Trigonal CsInVCl6 from first principles

The starting structure is a calculated one from the Alexandria database (agm005091948).

Our DFT code relaxed the cell in r2SCAN, with our DFT code's soft PAW datasets, plane waves to 500 eV, Gaussian smearing of 0.02 eV. That geometry also served for the hybrid HSE06 (our DFT code). A copy was also relaxed with PBEsol (our DFT code).

Computing times, on virtual CPUs of a shared AMD EPYC server
Method | k-points | One run
r2SCAN (our DFT code) | 5×5×3 | 84 s on 1 CPU
r2SCAN (VASP) | 5×5×3 | not given
PBEsol (our DFT code) | 5×5×3 | 48 s on 1 CPU
r2SCAN+rVV10 (our DFT code) | 5×5×3 | 58 s on 1 CPU
TASK (VASP) | 5×5×3 | not given
HSE06 (our DFT code) | 3×3×2 | 72 s on 2 CPUs
HISS (our DFT code) | 3×3×2 | 73 s on 2 CPUs
PBEsol+DMFT (w2dynamics) | 6×6×4 | not given
One run is the wall time to compute the 9-atom cell from scratch, at fixed geometry with those k-points, plus any analysis of its bands, orbitals and charges, which differs between methods. DMFT's k-points and times are for primitive cells, which can have fewer atoms, and one run covers its bands and all the iterations of its loop.

Bulk CsInVCl6 was computed with parallel spins. At its relaxed geometry under PBEsol, the lower of two antiparallel starts ends about 40 meV per magnetic atom lower, so the moment, gap and stability given are not the ground state's.

data_CsInVCl6
_symmetry_space_group_name_H-M 'P312'
_symmetry_Int_Tables_number 149
_cell_length_a 6.525
_cell_length_b 6.525
_cell_length_c 7.893
_cell_angle_alpha 90
_cell_angle_beta 90
_cell_angle_gamma 120
loop_
_atom_site_label
_atom_site_fract_x
_atom_site_fract_y
_atom_site_fract_z
Cl1 0.3701 0.0067 0.32
V1 0.6667 0.3333 0.5
In1 0.3333 0.6667 0.5
Cs1 0 0 0

Cs has 6 Cl at 3.48 Å; V has 6 Cl at 2.49 Å; In has 6 Cl at 2.54 Å.

Property | r2SCAN | HSE06 | PBEsol
Band gap (eV) | 1.47 | 2.69 | 0.43
Formation energy (eV/atom) | −1.742 | n/a | −1.427
Spin moment per atom (μB) | 0.33 | 0.33 | 0.33
Volume per atom (Å³) | 32.34 | n/a | 31.27
Bulk modulus (GPa) | n/a | n/a | 18
Harmonic-mean electron mass (m_e) | 0.976 | n/a | 0.889

In r2SCAN the valence edge is mainly V d; the conduction edge is mainly In s and Cl p. TASK in the program VASP disagrees on the harmonic-mean electron mass, giving 1.978 m_e. The hybrid HISS in our DFT code disagrees on the band gap, giving 3.67 eV. Dynamical mean-field theory (PBEsol+DMFT in w2dynamics; U = 5.8 eV and J = 0.64 eV on V d; a static U of 4 eV on Cl p) describes the paramagnet at 600 K. Such results depend on U and J, and a gap is typically 0.6 eV off. The paramagnet is an insulator, whose states are 86% V d just below the gap and 1% just above. It has a gap of about 2.6 eV and unscreened d moments of up to 3.0 μB.

At 0 K, PBEsol finds no imaginary vibration at the zone centre.